Relaxed structures: Sc2ZrPd

In Sc2ZrPd, every Zr atom was replaced by Ti or Hf. Each began in the structure of Sc2ZrPd, and the atoms and the lattice relaxed within its symmetry.

Sc2ZrPd (P4/mmm), relaxed in LDA (GPAW):
{"group": "P4/mmm", "cell": {"a": 3.245, "c": 7.295}, "sites": [["Pd", "1d", 0.5, 0.5, 0.5], ["Sc", "2g", 0, 0, 0.2842], ["Zr", "1c", 0.5, 0.5, 0]]}

Sc2ZrPd (P4/mmm), relaxed in MS2 (VASP):
{"group": "P4/mmm", "cell": {"a": 3.303, "c": 7.566}, "sites": [["Pd", "1d", 0.5, 0.5, 0.5], ["Sc", "2g", 0, 0, 0.2876], ["Zr", "1c", 0.5, 0.5, 0]]}

Sc2ZrPd (P4/mmm), relaxed in MS0 (VASP):
{"group": "P4/mmm", "cell": {"a": 3.313, "c": 7.605}, "sites": [["Pd", "1d", 0.5, 0.5, 0.5], ["Sc", "2g", 0, 0, 0.2891], ["Zr", "1c", 0.5, 0.5, 0]]}

Sc2ZrPd (P4/mmm), relaxed in HSE06 (VASP):
{"group": "P4/mmm", "cell": {"a": 3.301, "c": 7.692}, "sites": [["Pd", "1d", 0.5, 0.5, 0.5], ["Sc", "2g", 0, 0, 0.2863], ["Zr", "1c", 0.5, 0.5, 0]]}

Sc2ZrPd (P4/mmm), relaxed in vdW-DF-cx (SIESTA):
{"group": "P4/mmm", "cell": {"a": 3.289, "c": 7.41}, "sites": [["Pd", "1d", 0.5, 0.5, 0.5], ["Sc", "2g", 0, 0, 0.285], ["Zr", "1c", 0.5, 0.5, 0]]}

Sc2TiPd (P4/mmm), unstable to distortion according to a learned potential, relaxed in PBEsol (VASP):
{"group": "P4/mmm", "cell": {"a": 3.244, "c": 7.045}, "sites": [["Pd", "1d", 0.5, 0.5, 0.5], ["Sc", "2g", 0, 0, 0.2694], ["Ti", "1c", 0.5, 0.5, 0]]}

Sc2TiPd (P4/mmm), unstable to distortion according to a learned potential, relaxed in LDA (GPAW):
{"group": "P4/mmm", "cell": {"a": 3.207, "c": 6.936}, "sites": [["Pd", "1d", 0.5, 0.5, 0.5], ["Sc", "2g", 0, 0, 0.2689], ["Ti", "1c", 0.5, 0.5, 0]]}

Sc2TiPd (P4/mmm), unstable to distortion according to a learned potential, relaxed in MS2 (VASP):
{"group": "P4/mmm", "cell": {"a": 3.27, "c": 7.161}, "sites": [["Pd", "1d", 0.5, 0.5, 0.5], ["Sc", "2g", 0, 0, 0.2718], ["Ti", "1c", 0.5, 0.5, 0]]}

Sc2TiPd (P4/mmm), unstable to distortion according to a learned potential, relaxed in MS0 (VASP):
{"group": "P4/mmm", "cell": {"a": 3.282, "c": 7.216}, "sites": [["Pd", "1d", 0.5, 0.5, 0.5], ["Sc", "2g", 0, 0, 0.2743], ["Ti", "1c", 0.5, 0.5, 0]]}

Sc2HfPd (P4/mmm), relaxed in r2SCAN (VASP):
{"group": "P4/mmm", "cell": {"a": 3.3, "c": 7.518}, "sites": [["Hf", "1c", 0.5, 0.5, 0], ["Pd", "1d", 0.5, 0.5, 0.5], ["Sc", "2g", 0, 0, 0.2841]]}

Sc2HfPd (P4/mmm), relaxed in PBEsol (VASP):
{"group": "P4/mmm", "cell": {"a": 3.263, "c": 7.409}, "sites": [["Hf", "1c", 0.5, 0.5, 0], ["Pd", "1d", 0.5, 0.5, 0.5], ["Sc", "2g", 0, 0, 0.2825]]}

Sc2HfPd (P4/mmm), relaxed in LDA (GPAW):
{"group": "P4/mmm", "cell": {"a": 3.228, "c": 7.296}, "sites": [["Hf", "1c", 0.5, 0.5, 0], ["Pd", "1d", 0.5, 0.5, 0.5], ["Sc", "2g", 0, 0, 0.2819]]}

Sc2HfPd (P4/mmm), relaxed in MS2 (VASP):
{"group": "P4/mmm", "cell": {"a": 3.279, "c": 7.507}, "sites": [["Hf", "1c", 0.5, 0.5, 0], ["Pd", "1d", 0.5, 0.5, 0.5], ["Sc", "2g", 0, 0, 0.283]]}

Sc2HfPd (P4/mmm), relaxed in MS0 (VASP):
{"group": "P4/mmm", "cell": {"a": 3.283, "c": 7.571}, "sites": [["Hf", "1c", 0.5, 0.5, 0], ["Pd", "1d", 0.5, 0.5, 0.5], ["Sc", "2g", 0, 0, 0.2854]]}

Sc2HfPd (P4/mmm), relaxed in HSE06 (VASP):
{"group": "P4/mmm", "cell": {"a": 3.284, "c": 7.661}, "sites": [["Hf", "1c", 0.5, 0.5, 0], ["Pd", "1d", 0.5, 0.5, 0.5], ["Sc", "2g", 0, 0, 0.2839]]}

Sc2HfPd (P4/mmm), relaxed in vdW-DF-cx (SIESTA):
{"group": "P4/mmm", "cell": {"a": 3.27, "c": 7.41}, "sites": [["Hf", "1c", 0.5, 0.5, 0], ["Pd", "1d", 0.5, 0.5, 0.5], ["Sc", "2g", 0, 0, 0.2828]]}

Sc2TiPd (P4/mmm), held on the lattice of Sc2ZrPd, relaxed in r2SCAN (VASP):
{"group": "P4/mmm", "cell": {"a": 3.321, "c": 7.551}, "sites": [["Pd", "1d", 0.5, 0.5, 0.5], ["Sc", "2g", 0, 0, 0.2759], ["Ti", "1c", 0.5, 0.5, 0]]}

Sc2TiPd (P4/mmm), held on the lattice of Sc2ZrPd, relaxed in PBEsol (VASP):
{"group": "P4/mmm", "cell": {"a": 3.282, "c": 7.419}, "sites": [["Pd", "1d", 0.5, 0.5, 0.5], ["Sc", "2g", 0, 0, 0.2739], ["Ti", "1c", 0.5, 0.5, 0]]}

Sc2TiPd (P4/mmm), held on the lattice of Sc2ZrPd, relaxed in LDA (GPAW):
{"group": "P4/mmm", "cell": {"a": 3.245, "c": 7.295}, "sites": [["Pd", "1d", 0.5, 0.5, 0.5], ["Sc", "2g", 0, 0, 0.2734], ["Ti", "1c", 0.5, 0.5, 0]]}

Sc2TiPd (P4/mmm), held on the lattice of Sc2ZrPd, relaxed in MS2 (VASP):
{"group": "P4/mmm", "cell": {"a": 3.303, "c": 7.565}, "sites": [["Pd", "1d", 0.5, 0.5, 0.5], ["Sc", "2g", 0, 0, 0.2765], ["Ti", "1c", 0.5, 0.5, 0]]}

Sc2TiPd (P4/mmm), held on the lattice of Sc2ZrPd, relaxed in MS0 (VASP):
{"group": "P4/mmm", "cell": {"a": 3.313, "c": 7.605}, "sites": [["Pd", "1d", 0.5, 0.5, 0.5], ["Sc", "2g", 0, 0, 0.2792], ["Ti", "1c", 0.5, 0.5, 0]]}
